Relaxed structures: GaAl3N4

One point defect at a time was put into GaAl3N4: N vacancy (next to 2 Al and 2 Ga); Al vacancy (site 1 of 2); Al vacancy (site 2 of 2). The perfect cell has 32 atoms. Its lattice was held, and the atoms relaxed.

GaAl3N4 (P-4m2), relaxed in r2SCAN+rVV10:
{"group": "P-4m2", "cell": {"a": 3.111, "c": 8.777}, "sites": [["Al", "1a", 0, 0, 0], ["Al", "2f", 0.5, 0.5, 0.2463], ["Ga", "1d", 0, 0, 0.5], ["N", "2g", 0, 0.5, 0.3679], ["N", "2g", 0, 0.5, 0.8767]]}

A neutral N vacancy (next to 2 Al and 2 Ga) in GaAl3N4 (P-4m2), 32-atom cell, spin-polarized, relaxed in r2SCAN:
{"group": "Imm2", "cell": {"a": 6.23, "b": 6.23, "c": 17.578}, "sites": [["Al", "4c", 0.2487, 0.5, 0.2506], ["Al", "4c", 0.2491, 0.5, 0.7499], ["Al", "4d", 0, 0.2492, 0.1265], ["Al", "4d", 0, 0.2496, 0.627], ["Al", "4d", 0, 0.2506, 0.8741], ["Al", "4d", 0, 0.2524, 0.3718], ["Ga", "4c", 0.2409, 0.5, 0.498], ["Ga", "4c", 0.2495, 0.5, 0.0003], ["N", "2a", 0, 0, 0.1887], ["N", "2a", 0, 0, 0.4336], ["N", "2a", 0, 0, 0.6891], ["N", "2a", 0, 0, 0.9344], ["N", "2b", 0, 0.5, 0.1882], ["N", "2b", 0, 0.5, 0.6883], ["N", "2b", 0, 0.5, 0.9346], ["N", "8e", 0.2485, 0.2508, 0.812], ["N", "8e", 0.2494, 0.25, 0.5661]]}

A neutral N vacancy (next to 2 Al and 2 Ga) in GaAl3N4 (P-4m2), 32-atom cell, spin-polarized, relaxed in PBEsol:
{"group": "Imm2", "cell": {"a": 6.24, "b": 6.24, "c": 17.592}, "sites": [["Al", "4c", 0.2485, 0, 0.2501], ["Al", "4c", 0.2499, 0.5, 0.2502], ["Al", "4d", 0, 0.2495, 0.8741], ["Al", "4d", 0, 0.2496, 0.6268], ["Al", "4d", 0, 0.2504, 0.3736], ["Al", "4d", 0, 0.2516, 0.1261], ["Ga", "4c", 0.2402, 0, 0.4967], ["Ga", "4c", 0.2489, 0, 0.0007], ["N", "2a", 0, 0, 0.1877], ["N", "2a", 0, 0, 0.6888], ["N", "2a", 0, 0, 0.9346], ["N", "2b", 0, 0.5, 0.1886], ["N", "2b", 0, 0.5, 0.435], ["N", "2b", 0, 0.5, 0.6888], ["N", "2b", 0, 0.5, 0.9342], ["N", "8e", 0.2489, 0.2487, 0.5656], ["N", "8e", 0.2496, 0.2496, 0.3123]]}

A neutral N vacancy (next to 2 Al and 2 Ga) in GaAl3N4 (P-4m2), 32-atom cell, spin-polarized, relaxed in r2SCAN+rVV10:
{"group": "Imm2", "cell": {"a": 6.222, "b": 6.222, "c": 17.554}, "sites": [["Al", "4c", 0.2486, 0.5, 0.2505], ["Al", "4c", 0.2492, 0.5, 0.75], ["Al", "4d", 0, 0.249, 0.1265], ["Al", "4d", 0, 0.2497, 0.627], ["Al", "4d", 0, 0.2506, 0.8741], ["Al", "4d", 0, 0.2529, 0.372], ["Ga", "4c", 0.2407, 0.5, 0.4979], ["Ga", "4c", 0.2495, 0.5, 0.0003], ["N", "2a", 0, 0, 0.1887], ["N", "2a", 0, 0, 0.4337], ["N", "2a", 0, 0, 0.6891], ["N", "2a", 0, 0, 0.9345], ["N", "2b", 0, 0.5, 0.1881], ["N", "2b", 0, 0.5, 0.6883], ["N", "2b", 0, 0.5, 0.9346], ["N", "8e", 0.2486, 0.2507, 0.812], ["N", "8e", 0.2493, 0.2502, 0.566]]}

A neutral Al vacancy (site 1 of 2) in GaAl3N4 (P-4m2), 32-atom cell, spin-polarized, relaxed in r2SCAN:
{"group": "I-4m2", "cell": {"a": 6.23, "c": 17.578}, "sites": [["Al", "2a", 0, 0, 0], ["Al", "4f", 0, 0.5, 0.5069], ["Al", "16j", 0.243, 0.2462, 0.125], ["Ga", "2c", 0, 0.5, 0.25], ["Ga", "2d", 0, 0.5, 0.75], ["Ga", "4e", 0, 0, 0.2544], ["N", "8i", 0, 0.2432, 0.1885], ["N", "8i", 0, 0.2457, 0.9368], ["N", "8i", 0, 0.2522, 0.6816], ["N", "8i", 0, 0.3001, 0.4295]]}

A neutral Al vacancy (site 1 of 2) in GaAl3N4 (P-4m2), 32-atom cell, spin-polarized, relaxed in PBEsol (doubtful):
{"group": "I-4m2", "cell": {"a": 6.24, "c": 17.592}, "sites": [["Al", "2a", 0, 0, 0], ["Al", "4f", 0, 0.5, 0.5072], ["Al", "16j", 0.243, 0.2464, 0.1251], ["Ga", "2c", 0, 0.5, 0.25], ["Ga", "2d", 0, 0.5, 0.75], ["Ga", "4e", 0, 0, 0.2545], ["N", "8i", 0, 0.2434, 0.1886], ["N", "8i", 0, 0.2454, 0.9367], ["N", "8i", 0, 0.2524, 0.6818], ["N", "8i", 0, 0.3004, 0.4297]]}

A neutral Al vacancy (site 1 of 2) in GaAl3N4 (P-4m2), 32-atom cell, spin-polarized, relaxed in r2SCAN+rVV10:
{"group": "I-4m2", "cell": {"a": 6.222, "c": 17.554}, "sites": [["Al", "2b", 0, 0, 0.5], ["Al", "4f", 0, 0.5, 0.0069], ["Al", "16j", 0.2432, 0.2463, 0.625], ["Ga", "2c", 0, 0.5, 0.25], ["Ga", "2d", 0, 0.5, 0.75], ["Ga", "4e", 0, 0, 0.2457], ["N", "8i", 0, 0.2434, 0.6884], ["N", "8i", 0, 0.2456, 0.4368], ["N", "8i", 0, 0.2522, 0.1817], ["N", "8i", 0, 0.2992, 0.9298]]}

A neutral Al vacancy (site 2 of 2) in GaAl3N4 (P-4m2), 32-atom cell, spin-polarized, relaxed in r2SCAN:
{"group": "Imm2", "cell": {"a": 6.23, "b": 6.23, "c": 17.578}, "sites": [["Al", "2a", 0, 0, 0.1256], ["Al", "2a", 0, 0, 0.3579], ["Al", "2a", 0, 0, 0.6273], ["Al", "2a", 0, 0, 0.8759], ["Al", "2b", 0, 0.5, 0.1331], ["Al", "2b", 0, 0.5, 0.6228], ["Al", "2b", 0, 0.5, 0.872], ["Al", "8e", 0.2435, 0.2496, 0.7475], ["Ga", "8e", 0.2431, 0.2629, 0.0028], ["N", "4c", 0.2179, 0, 0.8045], ["N", "4c", 0.24, 0.5, 0.0728], ["N", "4c", 0.2428, 0.5, 0.808], ["N", "4c", 0.2487, 0.5, 0.5614], ["N", "4d", 0, 0.1327, 0.4511], ["N", "4d", 0, 0.2445, 0.1897], ["N", "4d", 0, 0.254, 0.9345], ["N", "4d", 0, 0.2559, 0.6837]]}

A neutral Al vacancy (site 2 of 2) in GaAl3N4 (P-4m2), 32-atom cell, spin-polarized, relaxed in PBEsol:
{"group": "Imm2", "cell": {"a": 6.24, "b": 6.24, "c": 17.592}, "sites": [["Al", "2a", 0, 0, 0.1254], ["Al", "2a", 0, 0, 0.3574], ["Al", "2a", 0, 0, 0.6272], ["Al", "2a", 0, 0, 0.876], ["Al", "2b", 0, 0.5, 0.1334], ["Al", "2b", 0, 0.5, 0.6225], ["Al", "2b", 0, 0.5, 0.8722], ["Al", "8e", 0.2432, 0.2494, 0.7474], ["Ga", "8e", 0.243, 0.2631, 0.0029], ["N", "4c", 0.2182, 0, 0.8045], ["N", "4c", 0.2396, 0.5, 0.0729], ["N", "4c", 0.2421, 0.5, 0.8079], ["N", "4c", 0.2487, 0.5, 0.561], ["N", "4d", 0, 0.1291, 0.4518], ["N", "4d", 0, 0.244, 0.1898], ["N", "4d", 0, 0.2539, 0.9346], ["N", "4d", 0, 0.256, 0.6834]]}

A neutral Al vacancy (site 2 of 2) in GaAl3N4 (P-4m2), 32-atom cell, spin-polarized, relaxed in r2SCAN+rVV10:
{"group": "Imm2", "cell": {"a": 6.222, "b": 6.222, "c": 17.554}, "sites": [["Al", "2a", 0, 0, 0.1255], ["Al", "2a", 0, 0, 0.3577], ["Al", "2a", 0, 0, 0.6272], ["Al", "2a", 0, 0, 0.8761], ["Al", "2b", 0, 0.5, 0.1331], ["Al", "2b", 0, 0.5, 0.6228], ["Al", "2b", 0, 0.5, 0.872], ["Al", "8e", 0.2436, 0.2494, 0.7475], ["Ga", "8e", 0.2432, 0.2627, 0.0027], ["N", "4c", 0.2186, 0, 0.8048], ["N", "4c", 0.2401, 0.5, 0.0727], ["N", "4c", 0.2426, 0.5, 0.8079], ["N", "4c", 0.2487, 0.5, 0.5613], ["N", "4d", 0, 0.1331, 0.4509], ["N", "4d", 0, 0.2445, 0.1897], ["N", "4d", 0, 0.254, 0.9345], ["N", "4d", 0, 0.2557, 0.6837]]}
